Crystal record: Sc4AuHgC2 (P-6m2)

Sc4AuHgC2 was built from Hf4AuZnC2 (P-6m2) by replacing Zn by Hg, then replacing Hf by Sc.

We optimised the atoms and lattice with plane-wave r2SCAN in VASP, keeping the symmetry. For comparison we relaxed it with PBEsol (VASP), the machine-learned potential PET-OMAD-S and MS-B86bl (VASP).

Computing times, on virtual CPUs of a shared Intel Xeon server
Method | k-points | One run
r2SCAN (VASP) | 13×13×3 | not given
r2SCAN (GPAW) | 13×13×3 | 2.9 min on 8 CPUs
PBEsol (VASP) | 13×13×3 | not given
MS-B86bl (VASP) | 13×13×3 | not given
PET-OMAD-S | n/a | under 1 s on 1 CPU
One run is the wall time to compute the 8-atom cell from scratch, at fixed geometry with those k-points, plus any analysis of its bands, orbitals and charges, which differs between methods.

The formation energy's elemental references include diamond-cubic C. MS-B86bl is a meta-GGA “made simple”, meant for molecules on metals. The density of states is a broadened average over interpolated bands, and can be 20% or more from the value at the Fermi level itself.

The crystal is hexagonal (P-6m2). Its primitive cell in fractional coordinates:
a, b, c = 3.386, 3.386, 14.042 Å; α, β, γ = 90°, 90°, 120°
C 0.6667 0.3333 0.2361
C 0.6667 0.3333 0.7639
Hg 0.3333 0.6667 0.5
Sc 0 0 0.3272
Sc 0 0 0.6728
Sc 0.3333 0.6667 0.1536
Sc 0.3333 0.6667 0.8464
Au 0 0 0

Property | Method and value
Formation energy (eV/atom) | r2SCAN gives −0.690, PBEsol gives −0.588, PET-OMAD-S gives −0.595, MS-B86bl gives −0.604
Volume per atom (Å³) | r2SCAN gives 17.42, PBEsol gives 16.89, PET-OMAD-S gives 16.82, MS-B86bl gives 17.61
Bulk modulus (GPa) | PET-OMAD-S gives 90
Density of states at E_F (states/eV per atom) | r2SCAN gives 0.63, PBEsol gives 0.75, MS-B86bl gives 0.72

It has no band gap in r2SCAN, and the states at the Fermi level are mainly Sc d.

At 0 K, PET-OMAD-S finds no imaginary vibration in a supercell of 32 atoms.